Relaxed structures: Cs2NaBiF6

In Cs2NaBiF6, every Cs atom was replaced by K or Rb. Each began in the structure of Cs2NaBiF6, and the atoms and the lattice relaxed within its symmetry.

Rb2NaBiF6 (P4/mmm), held on the lattice of Cs2NaBiF6, relaxed in PBEsol (GPAW):
{"group": "P4/mmm", "cell": {"a": 4.562, "c": 9.56}, "sites": [["Bi", "1c", 0.5, 0.5, 0], ["F", "2e", 0, 0.5, 0.5], ["F", "2f", 0, 0.5, 0], ["F", "2h", 0.5, 0.5, 0.2315], ["Na", "1d", 0.5, 0.5, 0.5], ["Rb", "2g", 0, 0, 0.3225]]}
